Relaxed structures: Ba2YS3

Films of Ba2YS3 were cut with (10-10) or (11-20) faces. Each has the bulk's composition, and bare surfaces. Indices refer to the conventional cell of the ordered crystal (P-3m1). The in-plane lattice was held at the bulk's, and all atoms relaxed.

Ba2YS3 (P-3m1), relaxed in PBEsol:
{"group": "P-3m1", "cell": {"a": 4.17, "c": 10.715}, "sites": [["Ba", "2d", "1/3", "2/3", 0.3227], ["S", "1b", 0, 0, 0.5], ["S", "2d", "1/3", "2/3", 0.8653], ["Y", "1a", 0, 0, 0]]}

Ba2YS3 (P-3m1), relaxed in r2SCAN+rVV10:
{"group": "P-3m1", "cell": {"a": 4.21, "c": 10.826}, "sites": [["Ba", "2d", "1/3", "2/3", 0.323], ["S", "1b", 0, 0, 0.5], ["S", "2d", "1/3", "2/3", 0.8657], ["Y", "1a", 0, 0, 0]]}

The (10-10) surface of Ba2YS3 (P-3m1), 14.4 Å film, relaxed in r2SCAN:
24
Lattice="4.2321 0 0 0 10.8602 0 0 0 26.2359" pbc="T T F"
Ba 0 3.06 6.346
S 0 9.816 6.633
S 2.116 5.136 7.339
Y 2.116 10.797 7.903
Ba 0 7.175 8.356
S 0 1.501 9.076
Ba 2.116 3.554 10.006
S 2.116 9.305 10.148
S 0 5.51 11.167
Y 0 10.838 11.361
S 2.116 1.491 12.499
Ba 2.116 7.299 12.509
Ba 0 3.561 13.727
S 0 9.369 13.737
Y 2.116 0.023 14.875
S 2.116 5.35 15.069
S 0 1.555 16.088
Ba 0 7.306 16.23
S 2.116 9.359 17.16
Ba 2.116 3.685 17.88
Y 0 0.063 18.332
S 0 5.724 18.897
S 2.116 1.044 19.602
Ba 2.116 7.801 19.89

The (10-10) surface of Ba2YS3 (P-3m1), 14.4 Å film, relaxed in PBEsol:
24
Lattice="4.1698 0 0 0 10.7148 0 0 0 26.2359" pbc="T T F"
Ba 0 3.011 6.475
S 0 9.726 6.7
S 2.085 5.041 7.412
Y 2.085 10.651 8.024
Ba 0 7.085 8.442
S 0 1.496 9.124
Ba 2.085 3.508 10.081
S 2.085 9.151 10.189
S 0 5.454 11.181
Y 0 10.689 11.406
S 2.085 1.484 12.5
Ba 2.085 7.209 12.532
Ba 0 3.506 13.704
S 0 9.23 13.736
Y 2.085 0.026 14.83
S 2.085 5.261 15.055
S 0 1.564 16.047
Ba 0 7.207 16.155
S 2.085 9.219 17.112
Ba 2.085 3.63 17.794
Y 0 0.064 18.212
S 0 5.673 18.824
S 2.085 0.989 19.536
Ba 2.085 7.704 19.761

The (10-10) surface of Ba2YS3 (P-3m1), 14.4 Å film, relaxed in r2SCAN+rVV10:
24
Lattice="4.2097 0 0 0 10.8267 0 0 0 26.2359" pbc="T T F"
Ba 0 3.061 6.371
S 0 9.782 6.647
S 2.105 5.12 7.368
Y 2.105 10.763 7.924
Ba 0 7.161 8.396
S 0 1.498 9.086
Ba 2.105 3.544 10.028
S 2.105 9.265 10.157
S 0 5.498 11.176
Y 0 10.8 11.369
S 2.105 1.487 12.497
Ba 2.105 7.28 12.523
Ba 0 3.547 13.713
S 0 9.34 13.739
Y 2.105 0.027 14.867
S 2.105 5.329 15.06
S 0 1.561 16.079
Ba 0 7.282 16.208
S 2.105 9.329 17.15
Ba 2.105 3.665 17.84
Y 0 0.064 18.312
S 0 5.707 18.868
S 2.105 1.045 19.589
Ba 2.105 7.766 19.865

The (11-20) surface of Ba2YS3 (P-3m1), 12.5 Å film, relaxed in r2SCAN:
36
Lattice="10.8602 0 0 0 7.3303 0 0 0 23.4206" pbc="T T F"
S 5.43 3.665 6.222
Ba 7.452 1.262 6.349
Ba 3.408 6.068 6.349
S 1.33 1.371 6.522
S 9.53 5.96 6.522
Y 0 3.665 7.003
S 5.43 0 8.256
Ba 3.571 2.466 8.393
Ba 7.289 4.865 8.393
Y 0 0 8.598
S 9.288 2.374 8.661
S 1.572 4.956 8.661
S 1.5 1.264 10.645
S 5.43 3.665 10.599
S 9.36 6.066 10.645
Ba 7.316 1.165 10.671
Y 0 3.665 10.725
Ba 3.544 6.165 10.671
Y 0 0 12.696
Ba 3.544 2.5 12.75
Ba 7.316 4.83 12.75
S 5.43 0 12.821
S 9.36 2.401 12.776
S 1.5 4.929 12.776
S 1.572 1.291 14.759
Y 0 3.665 14.823
S 9.288 6.039 14.759
Ba 7.289 1.199 15.028
Ba 3.571 6.131 15.028
S 5.43 3.665 15.165
Y 0 0 16.418
S 9.53 2.295 16.899
S 1.33 5.036 16.899
Ba 3.408 2.403 17.071
Ba 7.452 4.928 17.071
S 5.43 0 17.198

The (11-20) surface of Ba2YS3 (P-3m1), 12.5 Å film, relaxed in PBEsol:
36
Lattice="10.7148 0 0 0 7.2223 0 0 0 23.4206" pbc="T T F"
S 5.357 3.611 6.319
Ba 7.35 1.244 6.439
Ba 3.365 5.978 6.439
S 1.316 1.343 6.583
S 9.398 5.88 6.583
Y 0 3.611 7.064
S 5.357 0 8.307
Ba 3.515 2.425 8.455
Ba 7.2 4.797 8.455
Y 0 0 8.65
S 9.157 2.34 8.703
S 1.558 4.882 8.703
S 5.357 3.611 10.615
Ba 7.219 1.147 10.689
S 1.491 1.247 10.662
Y 0 3.611 10.748
S 9.224 5.975 10.662
Ba 3.495 6.076 10.689
Y 0 0 12.673
Ba 3.495 2.464 12.731
Ba 7.219 4.758 12.731
S 5.357 0 12.805
S 9.224 2.364 12.759
S 1.491 4.858 12.759
S 1.558 1.271 14.717
S 9.157 5.951 14.717
Y 0 3.611 14.771
Ba 7.2 1.186 14.966
Ba 3.515 6.036 14.966
S 5.357 3.611 15.114
Y 0 0 16.357
S 9.398 2.268 16.837
S 1.316 4.954 16.837
Ba 3.365 2.367 16.982
Ba 7.35 4.855 16.982
S 5.357 0 17.101

The (11-20) surface of Ba2YS3 (P-3m1), 12.5 Å film, relaxed in r2SCAN+rVV10:
36
Lattice="10.8267 0 0 0 7.2915 0 0 0 23.4206" pbc="T T F"
S 5.413 3.646 6.245
Ba 7.43 1.25 6.364
Ba 3.397 6.041 6.364
S 1.331 1.357 6.536
S 9.495 5.934 6.536
Y 0 3.646 7.006
S 5.413 0 8.278
Ba 3.559 2.454 8.413
Ba 7.268 4.838 8.413
Y 0 0 8.611
S 9.261 2.362 8.672
S 1.566 4.929 8.672
S 1.499 1.258 10.648
S 5.413 3.646 10.604
S 9.328 6.033 10.648
Ba 7.291 1.157 10.674
Y 0 3.646 10.731
Ba 3.536 6.135 10.674
Y 0 0 12.689
Ba 3.536 2.489 12.747
Ba 7.291 4.802 12.747
S 5.413 0 12.817
S 9.328 2.387 12.772
S 1.499 4.904 12.772
S 1.566 1.284 14.748
S 9.261 6.008 14.748
Y 0 3.646 14.81
Ba 7.268 1.192 15.007
Ba 3.559 6.1 15.007
S 5.413 3.646 15.142
Y 0 0 16.414
S 9.495 2.288 16.885
S 1.331 5.003 16.885
Ba 3.397 2.396 17.057
Ba 7.43 4.896 17.057
S 5.413 0 17.176
